Trigonal Mg3Zn4STe6 from first principles

This crystal was derived from Cd3Hg4STe6 (R3m; itself made from HgTe by substitution) by replacing Cd by Mg, then replacing Hg by Zn.

We optimised the atoms and lattice with plane-wave r2SCAN in VASP, keeping the symmetry. We then ran the hybrid HSE06 (VASP) on the result. For comparison we relaxed it with PBEsol (VASP).

Computing times, on virtual CPUs of a shared AMD EPYC server
Method | k-points | One run
r2SCAN (VASP) | 6×6×6 | 2.4 min on 16 CPUs
PBEsol (VASP) | 6×6×6 | 3.1 min on 4 CPUs
MGGAC (VASP) | 6×6×6 | 5 min on 6 CPUs
HSE06 (VASP) | 3×3×3 | 7.1 min on 16 CPUs
One run is the wall time to compute the 14-atom cell from scratch, at fixed geometry with those k-points, plus any analysis of its bands, orbitals and charges, which differs between methods.

Spin-orbit coupling is left out of the properties listed below, though the crystal holds Te. The formation energy's elemental references include the S8 molecule.

Trigonal, R3m (No. 160, hexagonal axes), with a = 4.344 Å, c = 74.872 Å
S 3a (0, 0, 0.1777)
Mg 3a (0, 0, 0.7165), 3a (0, 0, 0.8522), 3a (0, 0, 0.2844)
Te 3a (0, 0, 0.0356), 3a (0, 0, 0.7539), 3a (0, 0, 0.4677), 3a (0, 0, 0.8896), 3a (0, 0, 0.6034), 3a (0, 0, 0.3218)
Zn 3a (0, 0, 0.0002), 3a (0, 0, 0.4324), 3a (0, 0, 0.1464), 3a (0, 0, 0.5680)

Property | Method and value
Band gap (eV) | r2SCAN gives 1.90, HSE06 gives 2.32, PBEsol gives 1.29
Formation energy (eV/atom) | r2SCAN gives −0.822, PBEsol gives −0.628
Volume per atom (Å³) | r2SCAN gives 29.14, PBEsol gives 28.66
Harmonic-mean electron mass (m_e) | r2SCAN gives 0.150, PBEsol gives 0.118
Harmonic-mean hole mass (m_e) | r2SCAN gives 0.38, PBEsol gives 0.33

In r2SCAN the gap is direct; the valence edge is mainly Te p; the conduction edge is mainly Zn s and Te s.

At 0 K, the machine-learned potential MACE-MPA-0 finds no imaginary vibration in a supercell of 56 atoms.